Crystal record: AgAu3C8 (Amm2)

AgAu3C8 was built from AgCu3O8 (Amm2; itself made from CuO2 by substitution) by replacing Cu by Au, then replacing O by C.

VASP relaxed the cell in rev-vdW-DF2, with PBE PAW potentials (C, Ag, Au), a 520 eV cutoff, Gaussian smearing of 0.1 eV.

Computing times, on virtual CPUs of a shared server
Method | k-points | One run
rev-vdW-DF2 (VASP) | 3×11×11 | 2.2 min on 8 CPUs
One run is the wall time to compute the 12-atom cell from scratch, at fixed geometry with those k-points, plus any analysis of its bands, orbitals and charges, which differs between methods.

An atom moved by 0.8 Å as the cell relaxed, so its bonds may not be those that it was built with. The cell's proportions changed by 53% as it relaxed. A machine-learned potential finds that this structure, once disturbed, distorts and gains at least 333 meV per atom. The density of states is a broadened average over interpolated bands, and can be 20% or more from the value at the Fermi level itself. The formation energy's elemental references include diamond-cubic C.

The crystal is orthorhombic (Amm2). Its primitive cell in POSCAR format:
AgAu3C8
1.0
8.0387 0 0
0 1.6692 5.7307
0 -1.6692 5.7307
C Au Ag
8 3 1
Direct
0.5 0.5546 0.5546
0.1596 0.4607 0.4607
0.5 0.7848 0.7848
0.2574 0.2309 0.2309
0 0.4962 0.4962
0.8404 0.4607 0.4607
0 0.7717 0.7717
0.7426 0.2309 0.2309
0.5 0.1517 0.1517
0.2418 0.8543 0.8543
0.7582 0.8543 0.8543
0 0.1492 0.1492

In rev-vdW-DF2 it is unstable against its elements.

Property | rev-vdW-DF2
Formation energy (eV/atom) | 2.230
Volume per atom (Å³) | 12.82
Density of states within 0.4 eV of E_F (states/eV per atom) | 0.40

It has no band gap in rev-vdW-DF2, and the states at the Fermi level are mainly C p and Au d.